Monoclinic Hg6SSe2Te3 from first principles

This crystal was derived from Zn6SSe2Te3 (Pm; itself made from ZnSe by substitution) by replacing Zn by Mg, then replacing Mg by Hg.

Method
The geometry is from r2SCAN (our DFT code, 500 eV cutoff) under symmetry constraints. Values from PBEsol (our DFT code) and the machine-learned potential MACE-MPA-0 follow a separate relaxation.

Computing times, on virtual CPUs of a shared AMD EPYC server
Method | k-points | One run
r2SCAN (our DFT code) | 4×7×3 | 1.8 min on 2 CPUs
PBEsol (our DFT code) | 4×7×3 | 2.4 min on 1 CPU
r2SCAN+rVV10 (our DFT code) | 4×7×3 | 60 s on 2 CPUs
HSE06 (VASP) | 2×4×2 | not given
HISS (our DFT code) | 4×7×3 | 1.8 min on 8 CPUs
MACE-MPA-0 | n/a | under 1 s on 1 CPU
One run is the wall time to compute the 12-atom cell from scratch, at fixed geometry with those k-points, plus any analysis of its bands, orbitals and charges, which differs between methods.

The formation energy's elemental references include the S8 molecule.

Structure
data_Hg6SSe2Te3
_symmetry_space_group_name_H-M 'Pm'
_symmetry_Int_Tables_number 6
_cell_length_a 7.74
_cell_length_b 4.489
_cell_length_c 10.965
_cell_angle_alpha 90
_cell_angle_beta 90.39
_cell_angle_gamma 90
loop_
_atom_site_label
_atom_site_fract_x
_atom_site_fract_y
_atom_site_fract_z
S1 0.1717 0.5 0.0891
Hg1 0.0243 0 0.0188
Hg2 0.4762 0.5 0.9905
Hg3 0.6596 0 0.3306
Hg4 0.8208 0.5 0.6831
Hg5 0.1739 0.5 0.3263
Hg6 0.3407 0 0.6506
Se1 0.3325 0 0.4082
Se2 0.4888 0.5 0.7439
Te1 0.6643 0 0.0753
Te2 0.8362 0.5 0.4227
Te3 0.011 0 0.7609

Properties
Property | r2SCAN | PBEsol | MACE-MPA-0
Formation energy (eV/atom) | −0.207 | −0.162 | −0.178
Volume per atom (Å³) | 31.75 | 30.90 | 33.34
Bulk modulus (GPa) | n/a | 46 | 37
Shear modulus (GPa) | n/a | 14 | 14
Debye temperature from elasticity (K) | n/a | 141 | 142

It has no band gap in r2SCAN.

Stability
At 0 K, r2SCAN finds no imaginary vibration at the zone centre.